Relaxed structures from a DFT study of B on F's site in CaF2 (Fm-3m)

They can include metastable forms and reference structures, such as a clean host or a free molecule. Learned potentials proposed many of the starting structures, and made any amorphous part.

A periodic cell (BCa20F39, charge +3, net moment 1 μB), relaxed in DD-RSH-CAM:
60
Lattice="-2.7192 5.4383 8.1575 8.1575 5.4383 2.7192 -8.1575 5.4383 -2.7192" pbc="T T T"
B -7.105 6.596 -1.735
F -6.849 5.272 -1.451
F -4.265 4.085 -1.351
F -4.215 6.845 -1.315
Ca -2.81 2.802 -0.111
Ca -0.019 5.424 -0.001
Ca -2.78 8.05 0.026
Ca -5.256 5.434 0.224
F -0.295 1.361 1.214
F -6.792 6.83 1.222
F 1.33 7.068 1.324
F -4.065 9.48 1.345
F -1.336 9.47 1.312
F -1.365 3.946 1.385
F -4.032 4.03 1.394
F 1.393 4.164 1.382
F -1.351 6.708 1.49
F -4.021 6.774 1.459
Ca 2.796 5.503 2.709
Ca -5.418 8.157 2.711
Ca -2.699 5.392 2.801
Ca -2.831 10.761 2.78
Ca 0.023 2.967 2.902
Ca -0.098 8.02 2.869
F 1.352 9.486 3.907
F -1.401 12.245 3.857
F 4.338 6.762 4.02
F 1.432 4.143 4.131
F -4.062 6.804 4.096
F 1.428 6.773 4.084
F -9.571 9.47 4.128
F -6.81 9.501 4.096
F -4.156 9.512 4.097
F -1.423 9.493 4.056
F -4.178 12.168 4.051
F -1.346 4.117 4.195
F -1.337 6.802 4.422
Ca -0.022 10.868 5.304
Ca -2.771 13.436 5.331
Ca 2.744 8.133 5.409
Ca -2.841 8.25 5.414
Ca 0.117 5.389 5.463
Ca -5.538 10.893 5.462
F 4.098 9.474 6.742
F 1.4 9.578 6.652
F -1.379 12.151 6.685
F 1.348 12.219 6.658
F -4.079 6.716 6.803
F 1.226 6.855 6.817
F -1.362 9.401 6.774
F -4.16 9.506 6.791
F -4.138 12.141 6.848
F -1.443 6.771 7.787
Ca 2.688 10.898 8.016
Ca 0.053 13.482 8.011
Ca 0.205 8.443 8.139
F 3.869 9.243 9.269
F 1.374 12.267 9.415
F 1.403 9.633 9.528
Ca 5.044 10.448 10.494

A periodic cell (BCa20F39, charge +2), relaxed in DD-RSH-CAM:
60
Lattice="-2.7192 5.4383 8.1575 8.1575 5.4383 2.7192 -8.1575 5.4383 -2.7192" pbc="T T T"
B -7.074 6.62 -1.673
F -6.907 5.175 -1.506
F -4.252 4.101 -1.363
F -4.021 6.819 -1.334
Ca -2.812 2.823 -0.099
Ca -0.008 5.441 -0.003
Ca -2.75 8.06 0.03
Ca -5.334 5.549 0.141
F -0.375 1.27 1.181
F 1.3 7.191 1.315
F -1.353 9.446 1.308
F -1.362 3.94 1.364
F -4.077 4.079 1.356
F 4.113 4.169 1.406
F 1.394 4.363 1.4
F -6.796 6.825 1.424
F -4.026 6.798 1.439
F -4.049 9.5 1.375
F -1.349 6.707 1.49
Ca 2.815 5.508 2.744
Ca -5.408 8.148 2.736
Ca 0.131 2.896 2.819
Ca -2.704 5.373 2.767
Ca -2.791 10.777 2.782
Ca -0.098 8.059 2.868
F 1.346 9.504 3.932
F -1.379 12.229 3.883
F 4.338 6.792 4.048
F -4.163 12.178 4.041
F -1.307 4.098 4.121
F 1.452 4.133 4.131
F -4.053 6.784 4.093
F 1.428 6.785 4.079
F -9.58 9.44 4.051
F -6.796 9.508 4.088
F -4.12 9.508 4.108
F -1.422 9.491 4.083
F -1.334 6.798 4.404
Ca -2.733 13.455 5.315
Ca 0.105 5.375 5.449
Ca -2.829 8.217 5.448
Ca 2.72 8.165 5.42
Ca -0.006 10.851 5.362
Ca -5.509 10.907 5.451
F 1.368 9.543 6.714
F 4.103 9.473 6.729
F -1.347 12.153 6.702
F -4.136 6.71 6.771
F 1.223 6.838 6.806
F -1.379 9.393 6.807
F -4.16 9.512 6.785
F -4.054 12.161 6.829
F 1.362 12.224 6.756
F -1.507 6.699 7.728
Ca 2.669 10.872 8.041
Ca 0.05 13.53 8.035
Ca 0.126 8.351 8.25
F 3.879 9.253 9.264
F 1.341 12.271 9.461
Ca 5.068 10.473 10.494

A periodic cell (BCa20F39, charge +1, net moment 1 μB), relaxed in DD-RSH-CAM:
60
Lattice="-2.7192 5.4383 8.1575 8.1575 5.4383 2.7192 -8.1575 5.4383 -2.7192" pbc="T T T"
F -4.084 6.716 -1.305
B -6.812 6.795 -0.795
Ca -2.654 2.624 -0.023
Ca -5.166 5.069 0
Ca -0.025 5.491 0.004
Ca -2.748 8.147 0.008
F -6.836 6.777 0.575
F -1.463 4.215 1.325
F -3.989 3.93 1.43
F 4.052 4.036 1.371
F 1.294 4.199 1.38
F -4.232 6.725 1.408
F 1.342 6.801 1.365
F -1.43 6.857 1.395
F 1.439 9.389 1.356
F -4.075 9.497 1.37
F -1.338 9.548 1.359
Ca -0.274 3.093 2.75
Ca 2.708 5.447 2.709
Ca 0.01 8.153 2.722
Ca -2.678 10.904 2.713
Ca -2.794 5.532 2.767
Ca -5.367 8.267 2.787
F 4.108 6.742 4.041
F 1.301 4.019 4.128
F 1.371 6.793 4.104
F 6.852 6.85 4.12
F -4.104 6.85 4.128
F -1.356 6.858 4.12
F -9.504 9.492 4.082
F -6.775 9.544 4.103
F -4.035 9.553 4.093
F -1.344 9.556 4.077
F 1.413 9.575 4.109
F -4.029 12.245 4.075
F -1.266 12.343 4.114
F -1.485 4.239 4.157
Ca -5.397 10.879 5.445
Ca 0.005 5.487 5.498
Ca 2.731 8.122 5.47
Ca -2.704 8.16 5.473
Ca -0.072 10.809 5.477
Ca -2.744 13.604 5.464
F 1.348 12.252 6.536
F -4.058 6.743 6.807
F 1.385 6.818 6.84
F -6.67 9.372 6.752
F -4.037 9.499 6.81
F -1.361 9.507 6.812
F 1.335 9.528 6.81
F 4.034 9.532 6.808
F -4.097 12.242 6.805
F -1.378 12.21 6.796
F -1.346 6.789 6.875
Ca 0.013 8.202 8.139
Ca 2.712 10.848 8.146
Ca 0.006 13.535 8.106
Ca -2.722 16.226 8.109
F 1.357 12.173 9.427
F 4.054 9.491 9.519

A periodic cell (BCa20F39, net moment 2 μB), relaxed in DD-RSH-CAM:
60
Lattice="-2.7192 5.4383 8.1575 8.1575 5.4383 2.7192 -8.1575 5.4383 -2.7192" pbc="T T T"
B -6.801 6.798 -0.775
Ca -2.704 2.655 -0.042
Ca -5.186 5.175 -0.029
Ca -2.72 8.148 -0.004
Ca 0.02 10.868 0.077
F -6.806 6.795 0.783
F -1.452 4.203 1.316
F 1.453 9.34 1.346
F -4.011 3.967 1.415
F 4.074 4.057 1.37
F 1.28 4.239 1.35
F -4.13 6.745 1.398
F -1.387 6.846 1.381
F 1.353 6.797 1.354
F -4.082 9.502 1.352
F -1.353 9.536 1.365
Ca -0.257 2.985 2.711
Ca 2.68 5.425 2.703
Ca -5.402 8.218 2.701
Ca 0.019 8.171 2.711
Ca -2.71 10.896 2.704
Ca -2.766 5.509 2.752
F 3.998 6.758 4.04
F 1.29 4.067 4.111
F -1.464 4.205 4.138
F -4.099 6.829 4.101
F -1.368 6.843 4.109
F 1.324 6.797 4.096
F 6.615 6.872 4.092
F -9.512 9.51 4.088
F -6.771 9.519 4.067
F -4.052 9.522 4.056
F -1.353 9.541 4.074
F 1.413 9.533 4.109
F -4.053 12.242 4.066
F -1.335 12.315 4.11
Ca -0.041 10.823 5.422
Ca -5.379 10.864 5.416
Ca -0.01 5.476 5.498
Ca 2.709 8.131 5.464
Ca -2.708 8.156 5.47
Ca -2.729 13.616 5.467
F 1.365 12.235 6.566
F -6.694 9.396 6.735
F -4.068 6.769 6.8
F 1.375 6.799 6.824
F -4.045 9.509 6.785
F -1.348 9.512 6.788
F 1.346 9.522 6.814
F 4.048 9.524 6.809
F -6.589 12.135 6.814
F -4.005 12.249 6.79
F -1.332 12.22 6.784
F -1.354 6.799 6.863
Ca -2.72 10.913 8.138
Ca 2.722 10.853 8.145
Ca 0.01 13.553 8.097
Ca -0.007 8.152 8.243
F 1.353 12.184 9.428
F 4.066 9.51 9.527

A periodic cell (BCa20F39, charge -1, net moment 3 μB), relaxed in DD-RSH-CAM:
60
Lattice="-2.7192 5.4383 8.1575 8.1575 5.4383 2.7192 -8.1575 5.4383 -2.7192" pbc="T T T"
B -6.799 6.805 -1.364
Ca -2.715 2.708 0.002
Ca -2.725 8.146 -0.008
Ca -5.383 5.378 0.053
F -1.361 6.798 1.323
F -1.393 9.495 1.345
F -4.043 4.036 1.397
F -1.377 4.109 1.362
F 1.358 4.255 1.356
F -4.057 6.788 1.386
F 1.36 6.801 1.356
F 4.08 6.798 1.389
F 1.36 9.348 1.356
F -4.09 9.507 1.36
F -6.793 6.804 1.564
Ca -2.718 5.45 2.717
Ca 2.702 5.441 2.716
Ca -5.446 8.161 2.728
Ca 0 8.162 2.698
Ca -2.73 10.878 2.709
Ca -0.056 2.786 2.771
F -1.376 6.82 3.99
F -1.4 4.128 4.11
F 1.348 4.105 4.108
F -4.079 6.802 4.076
F 1.326 6.802 4.077
F 3.994 6.783 4.091
F 6.589 6.796 4.077
F -9.524 9.491 4.057
F -6.795 9.534 4.085
F -4.08 9.52 4.075
F -1.363 9.534 4.065
F 1.366 9.491 4.093
F -4.079 12.237 4.076
F -1.387 12.253 4.096
Ca -0.006 5.455 5.441
Ca -2.713 8.162 5.422
Ca 2.719 8.152 5.434
Ca -5.428 10.878 5.443
Ca 0.006 10.893 5.429
Ca -2.72 13.591 5.435
F -1.365 6.805 6.586
F -4.1 6.788 6.767
F 1.387 6.815 6.774
F -6.764 9.495 6.807
F -4.067 9.507 6.792
F -1.348 9.543 6.762
F 4.078 9.52 6.795
F 1.399 9.566 6.76
F -6.589 12.233 6.794
F -3.994 12.222 6.778
F -1.327 12.24 6.793
F 1.374 12.258 6.879
Ca 0.056 8.224 8.1
Ca -2.703 10.88 8.153
Ca 2.717 10.888 8.153
Ca 0 13.6 8.171
F 1.377 9.547 9.507
F 4.042 9.475 9.473
Ca 5.383 10.815 10.818

A periodic cell (BCa20F39, charge -2, net moment 2 μB), relaxed in DD-RSH-CAM:
60
Lattice="-2.7192 5.4383 8.1575 8.1575 5.4383 2.7192 -8.1575 5.4383 -2.7192" pbc="T T T"
B -7.258 6.79 -1.319
Ca -2.647 2.628 -0.001
Ca -5.489 5.466 -0.041
Ca -2.746 8.156 0.017
Ca 0.017 5.406 0.054
F -1.38 6.697 1.334
F -4.086 4.1 1.376
F 4.044 4.085 1.388
F -4.099 6.819 1.353
F 1.355 6.802 1.383
F 4.031 6.847 1.386
F -1.317 9.277 1.394
F 1.447 9.33 1.43
F -4.087 9.497 1.429
F -1.421 4.033 1.451
F 1.373 4.296 1.482
F -6.829 6.914 1.647
Ca -2.603 10.887 2.587
Ca -2.757 5.456 2.699
Ca 0.051 8.16 2.736
Ca 2.813 5.496 2.784
Ca -5.415 8.194 2.779
Ca 0.047 2.926 2.93
F 5.805 5.842 3.103
F -4.076 6.822 4.007
F -1.365 6.851 3.99
F 1.343 6.85 4.123
F -9.539 9.496 4.086
F -6.791 9.548 4.13
F -4.044 9.561 4.097
F -1.344 9.581 4.089
F 1.354 9.556 4.147
F -4.089 12.262 4.135
F -1.424 12.324 4.085
F -1.403 4.197 4.181
F 1.418 4.215 4.21
F 3.982 6.917 4.237
Ca -2.679 8.203 5.412
Ca -2.734 13.579 5.444
Ca 0.008 5.505 5.5
Ca 2.696 8.222 5.499
Ca -5.408 10.895 5.475
Ca 0.002 10.919 5.455
F -4.047 6.857 6.555
F -1.32 6.866 6.586
F 1.375 6.829 6.832
F -6.721 9.508 6.816
F -4.051 9.524 6.829
F -1.35 9.566 6.816
F 1.353 9.576 6.829
F 4.066 9.554 6.801
F -6.643 12.238 6.806
F -3.997 12.207 6.828
F -1.331 12.251 6.81
F 1.38 12.27 6.925
Ca -0.092 8.122 8.245
Ca 2.678 10.889 8.213
Ca 0.004 13.622 8.199
F 4.001 9.398 9.413
Ca 5.247 10.777 10.755

A periodic cell (BCa20F39, charge -3, net moment 1 μB), relaxed in DD-RSH-CAM:
60
Lattice="-2.7192 5.4383 8.1575 8.1575 5.4383 2.7192 -8.1575 5.4383 -2.7192" pbc="T T T"
F -4.08 6.779 -1.342
B -7.643 6.643 -1.236
Ca -2.561 2.635 -0.003
Ca -5.642 5.502 0.007
Ca -2.764 8.149 0
Ca 0.014 5.392 0.089
F -1.196 9.219 1.228
F -4.126 6.845 1.333
F 3.99 4.022 1.392
F -4.123 4.133 1.381
F -1.402 6.714 1.351
F 1.325 6.757 1.373
F 3.989 6.847 1.393
F -1.431 4.121 1.476
F 1.41 4.276 1.525
F -3.999 9.501 1.48
F 1.693 9.203 1.603
F -6.804 6.968 1.708
Ca -2.16 10.974 2.367
Ca -2.773 5.481 2.687
Ca 0.099 8.173 2.716
Ca 2.916 5.494 2.836
F 5.688 5.67 2.838
Ca -5.371 8.248 2.809
Ca 0.047 2.941 2.918
F -4.001 6.882 3.959
F -1.284 6.852 3.99
F -1.352 9.56 4.033
F 1.454 6.851 4.117
F -9.54 9.469 4.112
F -6.834 9.566 4.108
F -1.403 4.199 4.208
F 1.467 4.234 4.205
F 1.329 9.535 4.225
F -4.128 9.568 4.199
F -1.453 12.322 4.156
F 4.181 6.948 4.301
F -4.218 12.383 4.252
Ca -2.693 8.25 5.378
Ca 0.002 10.927 5.442
Ca 0.029 5.512 5.466
Ca 2.728 8.231 5.525
Ca -5.439 10.916 5.494
Ca -2.745 13.564 5.459
F -4.114 6.905 6.453
F -1.392 6.801 6.553
F 1.284 6.836 6.834
F -6.612 9.476 6.78
F -1.336 9.549 6.797
F 1.355 9.595 6.836
F 4.073 9.623 6.795
F -1.331 12.234 6.832
F -4.001 9.553 6.856
F -4.043 12.201 6.882
F 1.414 12.278 6.947
Ca 0.038 13.61 8.201
Ca -0.31 8.037 8.311
Ca 2.612 10.853 8.254
F 3.97 9.358 9.341
Ca 5.227 10.859 10.55

A periodic cell (BCa20F39, charge -4), relaxed in DD-RSH-CAM:
60
Lattice="-2.7192 5.4383 8.1575 8.1575 5.4383 2.7192 -8.1575 5.4383 -2.7192" pbc="T T T"
B -7.357 6.162 -0.982
Ca -2.697 2.617 -0.041
Ca -5.251 5.291 -0.045
Ca -0.026 5.389 -0.007
Ca -2.841 8.15 0.022
F -1.743 6.422 0.986
F 1.05 6.913 1.283
F -1.352 3.907 1.376
F 3.957 4.023 1.426
F -3.91 4.078 1.442
F 1.37 4.266 1.413
F -4.311 6.825 1.384
F -4.149 9.536 1.385
F -1.533 8.932 1.591
F -7.578 7.667 2.21
F 2.512 8.492 2.431
Ca -2.361 10.839 2.415
Ca -2.717 5.514 2.705
Ca -5.489 8.266 2.742
Ca 0.04 2.787 2.834
Ca 2.743 5.617 2.779
Ca 0.306 8.588 2.781
F 5.78 5.667 2.878
F -1.249 6.917 3.863
F -3.937 7.009 3.901
F -9.54 9.494 3.995
F -4.013 9.693 4.022
F -1.68 12.315 3.967
F -1.418 4.235 4.097
F 1.423 4.378 4.065
F -6.782 9.594 4.086
F 1.369 6.957 4.204
F -1.257 9.634 4.173
F -4.272 12.475 4.19
F 4.117 6.888 4.253
F 1.523 9.769 4.424
Ca -2.67 8.284 5.299
Ca 0.014 5.508 5.407
Ca -5.373 10.95 5.392
Ca -2.705 13.597 5.407
Ca 2.728 8.265 5.505
Ca 0.028 11.038 5.46
F -4.126 6.939 6.44
F -1.435 6.829 6.496
F -6.504 9.497 6.673
F -3.987 9.525 6.748
F -3.922 12.177 6.694
F 1.252 6.817 6.845
F -1.339 9.53 6.822
F 4.062 9.705 6.835
F -6.639 12.205 6.794
F -1.292 12.258 6.843
F 1.338 9.517 6.946
F 1.54 12.221 6.961
Ca -2.861 5.507 7.767
Ca 2.606 10.795 8.298
Ca -0.018 13.714 8.255
Ca -0.252 7.942 8.357
F 4 9.33 9.421
F 1.259 12.206 9.465

A periodic cell (BCa20F39, charge +2), relaxed in HSE06:
60
Lattice="-2.7192 5.4383 8.1575 8.1575 5.4383 2.7192 -8.1575 5.4383 -2.7192" pbc="T T T"
B -7.117 6.98 -1.081
Ca -2.695 2.776 -0.095
Ca -5.341 5.266 -0.134
Ca -2.799 8.178 0.007
F -6.981 6.893 0.411
F -4.029 4.061 1.31
F 1.404 9.257 1.319
F 3.924 4.089 1.371
F -1.388 4.154 1.422
F 1.32 6.42 1.413
F -4.286 6.804 1.371
F -1.453 6.879 1.353
F -4.067 9.544 1.414
F -1.345 9.637 1.375
F -0.473 1.464 1.511
F 1.202 3.022 1.474
Ca -2.848 5.578 2.727
Ca 0.002 8.153 2.723
Ca 2.86 5.529 2.811
Ca -5.386 8.255 2.774
Ca -2.693 10.823 2.821
Ca -0.39 3.13 3.101
F -9.464 9.426 4.043
F -6.786 9.532 4.045
F 1.318 4.152 4.065
F 4.404 6.8 4.061
F -1.328 6.87 4.058
F 1.483 6.886 4.069
F -4.045 9.524 4.113
F 1.366 9.657 4.074
F -4.059 12.249 4.052
F -1.378 12.317 4.142
F -4.119 6.857 4.16
F -1.362 9.515 4.153
F -1.62 4.349 4.287
Ca 2.774 8.221 5.417
Ca -5.417 10.879 5.406
Ca 0.033 5.537 5.47
Ca -2.705 8.129 5.506
Ca -0.089 10.779 5.519
Ca -2.836 13.594 5.494
F 1.334 12.24 6.532
F 1.442 6.797 6.746
F -6.742 9.455 6.699
F -1.333 6.772 6.762
F -4.062 9.522 6.793
F 1.358 9.513 6.789
F 4.014 9.557 6.776
F -6.753 12.205 6.79
F -4.128 12.243 6.802
F -1.416 12.199 6.817
F -4.065 6.749 6.933
F -1.362 9.495 6.974
Ca -2.622 16.128 8.039
Ca 0.133 8.055 8.06
Ca -2.832 10.93 8.114
Ca 0.027 13.516 8.064
Ca 2.694 10.87 8.152
F 3.987 9.488 9.508
F 1.362 12.245 9.453

A periodic cell (BCa20F39, charge -4), relaxed in r2SCAN:
60
Lattice="-2.7192 5.4383 8.1575 8.1575 5.4383 2.7192 -8.1575 5.4383 -2.7192" pbc="T T T"
B -7.353 6.15 -0.963
Ca -5.258 5.301 -0.052
Ca -2.706 2.618 -0.039
Ca -0.027 5.389 -0.004
Ca -2.84 8.164 0.004
F -1.738 6.44 0.999
F 1.052 6.894 1.313
F -1.356 3.912 1.373
F 3.946 4.035 1.412
F -3.906 4.072 1.447
F 1.357 4.242 1.41
F -4.308 6.826 1.385
F -4.153 9.534 1.376
F -1.491 8.963 1.547
F -7.648 7.731 2.255
Ca -2.406 10.837 2.429
F 2.544 8.459 2.461
Ca -2.72 5.512 2.715
Ca -5.498 8.26 2.733
Ca 0.044 2.774 2.814
Ca 2.742 5.64 2.758
Ca 0.313 8.584 2.788
F 5.753 5.648 2.857
F -1.253 6.926 3.867
F -3.964 6.979 3.929
F -9.527 9.502 4.021
F -4.001 9.682 4.005
F -1.647 12.291 3.976
F -1.422 4.23 4.102
F 1.428 4.371 4.051
F -6.781 9.606 4.085
F 1.357 6.956 4.209
F -1.252 9.634 4.157
F -4.217 12.441 4.155
F 4.112 6.881 4.254
F 1.55 9.81 4.415
Ca -2.661 8.277 5.297
Ca 0.012 5.504 5.408
Ca -5.365 10.953 5.379
Ca -2.686 13.597 5.409
Ca 2.727 8.263 5.505
Ca 0.018 11.046 5.466
F -1.42 6.833 6.537
F -4.109 6.948 6.466
F -6.517 9.51 6.666
F -3.999 9.525 6.743
F -3.949 12.185 6.7
F 1.278 6.823 6.842
F -1.344 9.532 6.813
F 4.066 9.684 6.835
F -6.662 12.21 6.782
F 1.321 9.511 6.933
F 1.537 12.217 6.937
F -1.317 12.262 6.864
Ca -2.862 5.49 7.809
Ca -0.019 13.714 8.249
Ca 2.627 10.796 8.287
Ca -0.253 7.949 8.358
F 4.007 9.32 9.418
F 1.277 12.218 9.436

A periodic cell (BCa20F39, charge +2), relaxed in DD-RSH-CAM:
60
Lattice="-2.7192 5.4383 8.1575 8.1575 5.4383 2.7192 -8.1575 5.4383 -2.7192" pbc="T T T"
B -7.114 6.977 -1.081
Ca -2.711 2.782 -0.105
Ca -5.338 5.265 -0.128
Ca -2.797 8.18 0.007
F -6.981 6.893 0.379
F -4.036 4.057 1.309
F -1.457 6.877 1.348
F 1.402 9.239 1.322
F -1.385 4.148 1.423
F 3.934 4.092 1.377
F 1.31 6.401 1.42
F -4.276 6.804 1.384
F -4.074 9.545 1.42
F -1.348 9.639 1.38
F -0.434 1.461 1.513
F 1.206 2.987 1.473
Ca -2.842 5.572 2.733
Ca -0.003 8.152 2.728
Ca 2.862 5.537 2.814
Ca -5.377 8.259 2.786
Ca -2.705 10.816 2.827
Ca -0.378 3.12 3.086
F -9.472 9.432 4.042
F -6.781 9.536 4.043
F 1.307 4.149 4.068
F 4.405 6.795 4.054
F -1.331 6.868 4.055
F 1.486 6.887 4.075
F -4.05 9.528 4.12
F 1.365 9.655 4.081
F -4.061 12.25 4.053
F -1.378 12.325 4.133
F -4.116 6.856 4.16
F -1.368 9.521 4.16
F -1.602 4.331 4.269
Ca 2.767 8.223 5.427
Ca -5.421 10.888 5.407
Ca 0.029 5.536 5.47
Ca -2.707 8.13 5.509
Ca -0.093 10.774 5.531
Ca -2.83 13.597 5.487
F 1.331 12.245 6.538
F -1.332 6.775 6.746
F 1.433 6.8 6.749
F -6.746 9.465 6.701
F -4.069 9.528 6.795
F 1.355 9.514 6.797
F 4.013 9.558 6.777
F -6.74 12.21 6.793
F -1.413 12.2 6.817
F -4.121 12.25 6.793
F -4.07 6.757 6.933
F -1.365 9.497 6.971
Ca -2.629 16.127 8.035
Ca 0.134 8.055 8.061
Ca -2.839 10.942 8.108
Ca 0.027 13.534 8.056
Ca 2.698 10.869 8.156
F 1.356 12.251 9.446
F 3.997 9.486 9.504

A periodic cell (BCa20F39, charge +3, atomic moments summing to 0.6 μB), relaxed in r2SCAN:
60
Lattice="-2.7192 5.4383 8.1575 8.1575 5.4383 2.7192 -8.1575 5.4383 -2.7192" pbc="T T T"
F -4.228 6.761 -1.371
B -7.182 7 -1.052
Ca -2.668 2.757 -0.097
Ca -5.263 5.197 -0.029
Ca -0.128 5.535 -0.041
Ca -2.864 8.167 0.022
F -6.953 6.801 0.34
F -3.954 4.045 1.345
F 1.386 9.457 1.319
F -0.423 1.394 1.448
F 1.255 2.93 1.415
F -1.318 4.127 1.416
F 3.905 4.113 1.361
F 1.333 6.56 1.385
F -4.305 6.788 1.389
F -1.464 6.88 1.378
F -4.093 9.549 1.424
F -1.377 9.617 1.354
Ca 0.004 8.171 2.731
Ca -2.829 5.59 2.762
Ca 2.858 5.562 2.812
Ca -5.392 8.267 2.806
Ca -2.717 10.798 2.828
Ca -0.389 3.155 3.125
F -9.495 9.406 4.029
F 1.329 4.13 4.051
F 4.403 6.803 4.072
F -1.318 6.883 4.133
F 1.467 6.876 4.076
F -6.813 9.549 4.064
F -4.053 9.52 4.148
F 1.388 9.638 4.077
F -4.062 12.221 4.063
F -1.349 12.307 4.085
F -4.109 6.872 4.169
F -1.357 9.513 4.151
F -1.618 4.358 4.303
Ca 2.81 8.198 5.412
Ca -5.447 10.871 5.421
Ca 0.028 5.544 5.504
Ca -2.696 8.141 5.538
Ca -0.094 10.808 5.501
Ca -2.859 13.567 5.466
F 1.313 12.263 6.554
F 1.462 6.823 6.744
F -6.742 9.438 6.723
F 1.396 9.559 6.736
F -4.057 9.536 6.805
F 4.026 9.555 6.782
F -1.459 12.205 6.78
F -4.22 12.252 6.819
F -4.055 6.731 6.917
F -1.32 6.757 6.954
F -1.349 9.521 6.98
Ca 0.213 8.171 7.987
Ca -2.732 16.041 7.959
Ca 2.682 10.903 8.131
Ca -0.007 13.523 8.085
F 3.927 9.451 9.477
F 1.37 12.261 9.465
